Computed properties of Ba2OTe (P3m1)

The starting structure is that of BeO (P6_3mc), with Be replaced by Ba and half of the O replaced by Te in one ordered arrangement.

How was it computed?
The geometry is from PBE (VASP, 520 eV cutoff) under symmetry constraints. Single-point runs followed with the hybrid HSE06@PBE (GPAW) and r2SCAN (VASP). Values from the machine-learned potential SevenNet-0 follow a separate relaxation.

A machine-learned potential finds that this structure, once disturbed, distorts and gains at least 198 meV per atom. Spin-orbit coupling is left out of the properties listed below, though the crystal holds Te.

Where are the atoms?
Trigonal, P3m1 (No. 156), with a = 4.707 Å, c = 8.427 Å
O 1b (1/3, 2/3, 0.371)
Te 1c (2/3, 1/3, 0.856)
Ba 1b (1/3, 2/3, 0.068), 1c (2/3, 1/3, 0.460)

What does the calculation predict?
Property | Method and value
Band gap (eV) | PBE gives 1.33, HSE06@PBE gives 1.96, r2SCAN gives 1.60
Formation energy (eV/atom) | PBE gives −1.787, SevenNet-0 gives −1.897
Volume per atom (Å³) | PBE gives 40.43, SevenNet-0 gives 41.49
Mean electronic permittivity | PBE gives 4.64
Highest TO phonon at Γ (cm⁻¹) | PBE gives 313, SevenNet-0 gives 279

In PBE the gap is direct; the valence edge is mainly Te p. PBEsol+D3 in the program GPAW disagrees on the volume per atom, giving 36.95 Å³.

What is known of its stability?
At 0 K, PBE finds a vibration that is very soft or unstable.

Computing times, on virtual CPUs of a shared server
Method | k-points | One run
PBE (VASP) | 7×7×4 | not given
r2SCAN (VASP) | 7×7×4 | not given
HSE06@PBE (GPAW) | 4×4×2 | 75 s on 2 CPUs
SevenNet-0 | n/a | under 1 s on 1 CPU
One run is the wall time to compute the 4-atom cell from scratch, at fixed geometry with those k-points, plus any analysis of its bands, orbitals and charges, which differs between methods.